Relaxed structures: BaAg3Te3

In BaAg3Te3, one Te atom in 12 was replaced by Se or I. All runs used one cell of 28 atoms, in which the atoms and the lattice relaxed.

BaAg3Te3 (R-3), relaxed in HSE06:
{"group": "R-3", "cell": {"a": 8.02, "c": 24.312}, "sites": [["Ag", "18f", 0.0021, 0.3479, 0.1267], ["Ba", "6c", 0, 0, 0.3338], ["Te", "18f", 0.0013, 0.3238, 0.9117]]}

BaAg3Te3 (R-3), relaxed in HISS:
{"group": "R-3", "cell": {"a": 8.003, "c": 24.407}, "sites": [["Ag", "18f", 0.0017, 0.3452, 0.127], ["Ba", "6c", 0, 0, 0.3338], ["Te", "18f", 0.0012, 0.3255, 0.9115]]}

Se substituting for Te in BaAg3Te3 (R-3), 1 in 12, relaxed in r2SCAN:
28
Lattice="-3.9827 -6.8835 -0.0029 3.9803 -6.8821 0.0026 0.0119 4.5888 16.1192" pbc="T T T"
Ba -0.02 -9.111 0.103
Ba -0.031 -4.691 0.084
Se -1.275 -6.896 2.129
Te 2.779 -4.727 2.11
Te -1.188 -2.221 2.133
Ag -2.474 -4.579 3.002
Ag 1.554 -2.346 2.992
Ag 1.219 -6.926 3.068
Ag -1.401 -6.983 4.889
Ag 2.772 -4.542 4.959
Ag -1.457 -2.146 4.98
Te 1.248 -6.738 5.935
Te -2.56 -4.582 5.894
Te 1.245 -2.35 5.873
Ba -0.029 -9.165 8.035
Ba -0.011 0.012 8.061
Te -1.266 -6.751 10.179
Te 2.522 -4.568 10.196
Te -1.307 -2.389 10.184
Ag 1.36 -2.124 11.11
Ag 1.401 -6.989 11.187
Ag -2.826 -4.594 11.189
Ag -1.429 -6.779 13.049
Ag 2.601 -4.761 13.068
Ag -1.231 -2.293 13.063
Te 1.23 -6.984 14.048
Te 1.421 -2.324 13.972
Te -2.724 -4.516 14.052

Se substituting for Te in BaAg3Te3 (R-3), 1 in 12, relaxed in PBEsol:
28
Lattice="-3.912 -6.7586 -0.0126 3.9064 -6.7554 -0.0034 0.0203 4.5234 15.7452" pbc="T T T"
Ba -0.026 -8.946 0.085
Ba -0.039 -4.604 0.073
Te 2.738 -4.683 2.03
Se -1.305 -6.771 2.061
Te -1.155 -2.156 2.067
Ag -2.438 -4.466 2.947
Ag 1.537 -2.34 2.921
Ag 1.15 -6.81 2.986
Ag -1.38 -6.88 4.769
Ag 2.794 -4.44 4.83
Ag -1.444 -2.066 4.867
Te 1.217 -6.556 5.804
Te -2.448 -4.492 5.788
Te 1.211 -2.338 5.751
Ba -0.021 -8.983 7.833
Ba -0.005 0.018 7.871
Te -1.212 -6.578 9.902
Te 2.436 -4.468 9.927
Te -1.259 -2.376 9.923
Ag 1.354 -2.036 10.85
Ag 1.403 -6.88 10.917
Ag -2.81 -4.513 10.918
Ag -1.426 -6.605 12.721
Ag 2.544 -4.69 12.748
Ag -1.164 -2.222 12.751
Te 1.181 -6.872 13.73
Te -2.691 -4.377 13.733
Te 1.447 -2.265 13.659

Se substituting for Te in BaAg3Te3 (R-3), 1 in 12, relaxed in HSE06:
28
Lattice="-3.9986 -6.9147 -0.0116 3.9916 -6.9107 0.0137 0.0534 4.6059 16.1438" pbc="T T T"
Ba -0.044 -9.131 0.11
Ba -0.048 -4.704 0.092
Se -1.265 -6.912 2.146
Te 2.753 -4.693 2.129
Te -1.23 -2.24 2.129
Ag -2.519 -4.613 2.988
Ag 1.501 -2.305 2.991
Ag 1.243 -6.928 3.06
Ag -1.356 -7.003 4.925
Ag 2.786 -4.591 4.982
Ag -1.389 -2.204 4.983
Te 1.307 -6.819 5.939
Te -2.566 -4.615 5.889
Te 1.302 -2.359 5.886
Ba 0.004 -9.22 8.051
Ba 0.024 -0.003 8.073
Te -1.263 -6.823 10.2
Te 2.592 -4.604 10.225
Te -1.297 -2.379 10.208
Ag 1.383 -2.187 11.123
Ag 1.402 -7 11.198
Ag -2.77 -4.618 11.182
Ag -1.374 -6.833 13.078
Ag 2.646 -4.729 13.105
Ag -1.242 -2.305 13.097
Te 1.424 -2.322 13.993
Te 1.282 -6.976 14.065
Te -2.692 -4.562 14.051

Se substituting for Te in BaAg3Te3 (R-3), 1 in 12, relaxed in HISS:
28
Lattice="-3.9887 -6.9037 -0.0142 3.9797 -6.8985 0.0182 0.0684 4.5961 16.2052" pbc="T T T"
Ba -0.052 -9.108 0.114
Ba -0.053 -4.698 0.096
Te 2.739 -4.669 2.144
Te -1.234 -2.241 2.135
Se -1.25 -6.897 2.162
Ag -2.519 -4.619 3.003
Ag 1.484 -2.278 3.012
Ag 1.257 -6.91 3.081
Ag -1.335 -6.98 4.94
Ag 2.767 -4.591 4.99
Ag -1.361 -2.222 4.983
Te -2.564 -4.609 5.902
Te 1.315 -2.352 5.906
Te 1.322 -6.827 5.957
Ba 0.013 -9.209 8.083
Ba 0.035 -0.006 8.104
Te -1.258 -6.827 10.247
Te 2.609 -4.6 10.273
Te -1.291 -2.363 10.254
Ag -2.732 -4.611 11.234
Ag 1.382 -2.206 11.178
Ag 1.396 -6.972 11.256
Ag -1.35 -6.838 13.119
Ag 2.653 -4.704 13.149
Ag -1.249 -2.305 13.139
Te 1.417 -2.317 14.045
Te 1.294 -6.953 14.118
Te -2.672 -4.568 14.098
